Crystal record: KCd2InTe2Se2 (Fmm2)

This crystal was built from KHg2InSe4 (I222) by replacing Hg by Cd, then replacing 50% of the Se by Te in an ordered pattern.

We optimised the atoms and lattice with plane-wave r2SCAN in our DFT code, keeping the symmetry. For comparison we relaxed it with the hybrid HSE06 (our DFT code) and PBEsol (our DFT code).

Computing times, on virtual CPUs of a shared Intel Xeon server
Method | k-points | One run
r2SCAN (our DFT code) | 5×5×5 | 3.5 min on 1 CPU
r2SCAN (VASP) | 5×5×5 | not given
PBEsol (our DFT code) | 5×5×5 | 2 min on 1 CPU
MS1 (VASP) | 5×5×5 | not given
r2SCAN+D3(BJ)-ATM (our DFT code) | 5×5×5 | 95 s on 1 CPU
HSE06 (our DFT code) | 3×3×3 | 86 s on 2 CPUs
r2SCANh (our DFT code) | 3×3×3 | 2.4 min on 2 CPUs
One run is the wall time to compute the 8-atom cell from scratch, at fixed geometry with those k-points, plus any analysis of its bands, orbitals and charges, which differs between methods. Semilocal runs correct the energies, forces and stresses of HSE06 (our DFT code) and r2SCANh (our DFT code) for a coarse k-mesh, and a single run's time leaves them out.

An atom moved by 0.9 Å as the cell relaxed, so its bonds may not be those that it was built with. Spin-orbit coupling is left out of the properties listed below, though the crystal holds Te. The HSE06 k-mesh is coarse, which can put its gap about 0.05 eV off.

Property | r2SCAN | HSE06 | PBEsol
Band gap (eV) | 1.13 | 1.50 | 0.73
Formation energy (eV/atom) | −0.749 | −0.732 | −0.542
Volume per atom (Å³) | 33.99 | 34.59 | 33.04
Bulk modulus (GPa) | n/a | n/a | 24
Harmonic-mean electron mass (m_e) | 0.143 | n/a | 0.111
Harmonic-mean hole mass (m_e) | 0.44 | n/a | 0.33

In r2SCAN the gap is direct; the valence edge is mainly Te p and Se p.

At 0 K, r2SCAN finds no imaginary vibration at the zone centre.

data_KCd2InTe2Se2
_symmetry_space_group_name_H-M 'Fmm2'
_symmetry_Int_Tables_number 42
_cell_length_a 9.229
_cell_length_b 10.325
_cell_length_c 11.413
_cell_angle_alpha 90
_cell_angle_beta 90
_cell_angle_gamma 90
loop_
_atom_site_label
_atom_site_fract_x
_atom_site_fract_y
_atom_site_fract_z
K1 0 0 0.0739
Se1 0 0.2899 0.1213
Te1 0.2446 0 0.3546
In1 0 0 0.4963
Cd1 0.25 0.25 0.2391

K has 2 Se at 3.04 and 2 Te at 3.44 Å; Cd has 2 Se at 2.70 and 2 Te at 2.90 Å; In has 2 Se at 2.60 and 2 Te at 2.78 Å.